Relaxed structures: TaIrZn2

In TaIrZn2, one Zn atom in 16 (next to 4 Ir and 4 Zn) was replaced by Al, Ni or Cu. All runs used one cell of 32 atoms, in which the atoms and the lattice relaxed.

TaIrZn2 (F-43m), relaxed in r2SCAN+rVV10:
{"group": "F-43m", "cell": {"a": 6.162}, "sites": [["Ir", "4d", 0.25, 0.25, 0.75], ["Ta", "4a", 0, 0, 0], ["Zn", "4b", 0, 0, 0.5], ["Zn", "4c", 0.25, 0.25, 0.25]]}

Al substituting for Zn (next to 4 Ir and 4 Zn) in TaIrZn2 (F-43m), 1 in 16, spin-polarized, relaxed in r2SCAN:
{"group": "F-43m", "cell": {"a": 12.378}, "sites": [["Al", "4d", 0.25, 0.25, 0.75], ["Ir", "16e", 0.1244, 0.1244, 0.1244], ["Ir", "16e", 0.1282, 0.1282, 0.6282], ["Ta", "4a", 0, 0, 0], ["Ta", "4b", 0, 0, 0.5], ["Ta", "24g", 0.0003, 0.25, 0.25], ["Zn", "4c", 0.25, 0.25, 0.25], ["Zn", "16e", 0.123, 0.123, 0.877], ["Zn", "16e", 0.1252, 0.1252, 0.3748], ["Zn", "24f", 0, 0, 0.2521]]}

Al substituting for Zn (next to 4 Ir and 4 Zn) in TaIrZn2 (F-43m), 1 in 16, spin-polarized, relaxed in PBEsol:
{"group": "F-43m", "cell": {"a": 12.33}, "sites": [["Al", "4d", 0.25, 0.25, 0.75], ["Ir", "16e", 0.1245, 0.1245, 0.1245], ["Ir", "16e", 0.1281, 0.1281, 0.6281], ["Ta", "4a", 0, 0, 0], ["Ta", "4b", 0, 0, 0.5], ["Ta", "24g", 0.0003, 0.25, 0.25], ["Zn", "4c", 0.25, 0.25, 0.25], ["Zn", "16e", 0.1229, 0.1229, 0.8771], ["Zn", "16e", 0.1253, 0.1253, 0.3747], ["Zn", "24f", 0, 0, 0.2521]]}

Al substituting for Zn (next to 4 Ir and 4 Zn) in TaIrZn2 (F-43m), 1 in 16, spin-polarized, relaxed in r2SCAN+rVV10:
{"group": "F-43m", "cell": {"a": 12.338}, "sites": [["Al", "4d", 0.25, 0.25, 0.75], ["Ir", "16e", 0.1245, 0.1245, 0.1245], ["Ir", "16e", 0.1281, 0.1281, 0.6281], ["Ta", "4a", 0, 0, 0], ["Ta", "4b", 0, 0, 0.5], ["Ta", "24g", 0.0004, 0.25, 0.25], ["Zn", "4c", 0.25, 0.25, 0.25], ["Zn", "16e", 0.123, 0.123, 0.877], ["Zn", "16e", 0.1252, 0.1252, 0.3748], ["Zn", "24f", 0, 0, 0.252]]}

Ni substituting for Zn (next to 4 Ir and 4 Zn) in TaIrZn2 (F-43m), 1 in 16, spin-polarized, relaxed in r2SCAN:
{"group": "F-43m", "cell": {"a": 12.348}, "sites": [["Ir", "16e", 0.1235, 0.1235, 0.6236], ["Ir", "16e", 0.1251, 0.1251, 0.1251], ["Ni", "4d", 0.25, 0.25, 0.75], ["Ta", "4a", 0, 0, 0], ["Ta", "4b", 0, 0, 0.5], ["Ta", "24g", 0.0002, 0.25, 0.75], ["Zn", "4c", 0.25, 0.25, 0.25], ["Zn", "16e", 0.1247, 0.1247, 0.3753], ["Zn", "16e", 0.1284, 0.1284, 0.8716], ["Zn", "24f", 0, 0, 0.2489]]}

Ni substituting for Zn (next to 4 Ir and 4 Zn) in TaIrZn2 (F-43m), 1 in 16, spin-polarized, relaxed in PBEsol (doubtful):
{"group": "F-43m", "cell": {"a": 12.298}, "sites": [["Ir", "16e", 0.1234, 0.1234, 0.6234], ["Ir", "16e", 0.1253, 0.1253, 0.1253], ["Ni", "4d", 0.25, 0.25, 0.75], ["Ta", "4a", 0, 0, 0], ["Ta", "4b", 0, 0, 0.5], ["Ta", "24g", 0.0001, 0.25, 0.75], ["Zn", "4c", 0.25, 0.25, 0.25], ["Zn", "16e", 0.1247, 0.1247, 0.3753], ["Zn", "16e", 0.1291, 0.1291, 0.8709], ["Zn", "24f", 0, 0, 0.2488]]}

Ni substituting for Zn (next to 4 Ir and 4 Zn) in TaIrZn2 (F-43m), 1 in 16, spin-polarized, relaxed in r2SCAN+rVV10:
{"group": "F-43m", "cell": {"a": 12.307}, "sites": [["Ir", "16e", 0.1235, 0.1235, 0.6235], ["Ir", "16e", 0.1252, 0.1252, 0.1252], ["Ni", "4d", 0.25, 0.25, 0.75], ["Ta", "4a", 0, 0, 0], ["Ta", "4b", 0, 0, 0.5], ["Ta", "24g", 0.0002, 0.25, 0.75], ["Zn", "4c", 0.25, 0.25, 0.25], ["Zn", "16e", 0.1247, 0.1247, 0.3753], ["Zn", "16e", 0.1285, 0.1285, 0.8715], ["Zn", "24f", 0, 0, 0.2489]]}

Cu substituting for Zn (next to 4 Ir and 4 Zn) in TaIrZn2 (F-43m), 1 in 16, relaxed in r2SCAN:
{"group": "F-43m", "cell": {"a": 12.352}, "sites": [["Cu", "4d", 0.25, 0.25, 0.75], ["Ir", "16e", 0.1239, 0.1239, 0.6239], ["Ir", "16e", 0.1252, 0.1252, 0.1252], ["Ta", "4a", 0, 0, 0], ["Ta", "4b", 0, 0, 0.5], ["Ta", "24g", 0.0001, 0.25, 0.25], ["Zn", "4c", 0.25, 0.25, 0.25], ["Zn", "16e", 0.1247, 0.1247, 0.3753], ["Zn", "16e", 0.128, 0.128, 0.872], ["Zn", "24f", 0, 0, 0.2489]]}

Cu substituting for Zn (next to 4 Ir and 4 Zn) in TaIrZn2 (F-43m), 1 in 16, relaxed in PBEsol:
{"group": "F-43m", "cell": {"a": 12.303}, "sites": [["Cu", "4d", 0.25, 0.25, 0.75], ["Ir", "16e", 0.1239, 0.1239, 0.6239], ["Ir", "16e", 0.1252, 0.1252, 0.1252], ["Ta", "4a", 0, 0, 0], ["Ta", "4b", 0, 0, 0.5], ["Ta", "24g", 0, 0.25, 0.25], ["Zn", "4c", 0.25, 0.25, 0.25], ["Zn", "16e", 0.1248, 0.1248, 0.3752], ["Zn", "16e", 0.1279, 0.1279, 0.8721], ["Zn", "24f", 0, 0, 0.249]]}

Cu substituting for Zn (next to 4 Ir and 4 Zn) in TaIrZn2 (F-43m), 1 in 16, relaxed in r2SCAN+rVV10:
{"group": "F-43m", "cell": {"a": 12.312}, "sites": [["Cu", "4d", 0.25, 0.25, 0.75], ["Ir", "16e", 0.1239, 0.1239, 0.6239], ["Ir", "16e", 0.1252, 0.1252, 0.1252], ["Ta", "4a", 0, 0, 0], ["Ta", "4b", 0, 0, 0.5], ["Ta", "24g", 0, 0.25, 0.25], ["Zn", "4c", 0.25, 0.25, 0.25], ["Zn", "16e", 0.1248, 0.1248, 0.3752], ["Zn", "16e", 0.1279, 0.1279, 0.8721], ["Zn", "24f", 0, 0, 0.249]]}
